Tetragonal Cr3MnGaIn from first principles

This crystal was modelled from Cr3MnGaAl (P4mm; itself made from Cr3MnAl2 by substitution) by replacing Al by In.

How was it computed?
PBEsol: plane-wave DFT (VASP), gave the structure
PET-OMat-S: machine-learned potential, relaxed for itself
r2SCAN: meta-GGA DFT (VASP), relaxed for itself
PBE: plane-wave DFT (GPAW), relaxed for itself

Computing times, on virtual CPUs of a shared server
Method | k-points | One run
PBEsol (VASP) | 12×12×4 | not given
PBE (GPAW) | 12×12×4 | 3.1 min on 4 CPUs
r2SCAN (VASP) | 12×12×4 | not given
PET-OMat-S | n/a | under 1 s on 1 CPU
One run is the wall time to compute the 6-atom cell from scratch, at fixed geometry with those k-points, plus any analysis of its bands, orbitals and charges, which differs between methods.

The density of states is a broadened average over interpolated bands, and can be 20% or more from the value at the Fermi level itself. The properties listed below are for a state with no moment on Cr or Mn. The formation energy's elemental references include antiferromagnetic fcc Mn.

Where are the atoms?
Tetragonal, P4mm (No. 99), with a = 2.922 Å, c = 9.076 Å
In 1b (1/2, 1/2, 0.500)
Cr 1a (0, 0, 0.710), 1a (0, 0, 0.292), 1b (1/2, 1/2, 0.832)
Mn 1b (1/2, 1/2, 0.165)
Ga 1a (0, 0, 0.001)

What does the calculation predict?
Property | PBEsol | PET-OMat-S | r2SCAN | PBE
Formation energy (eV/atom) | 0.081 | 0.106 | 0.297 | 0.120
Volume per atom (Å³) | 12.91 | 13.46 | 13.08 | 13.47
Bulk modulus (GPa) | n/a | 131 | n/a | n/a
Density of states at E_F (states/eV per atom) | 0.84 | n/a | 0.74 | 0.87

It has no band gap in PBEsol, and the states at the Fermi level are mainly Cr d and Mn d.

What is known of its stability?
At 0 K, PET-OMat-S finds no imaginary vibration in a supercell of 24 atoms. In PBEsol it is unstable against its elements.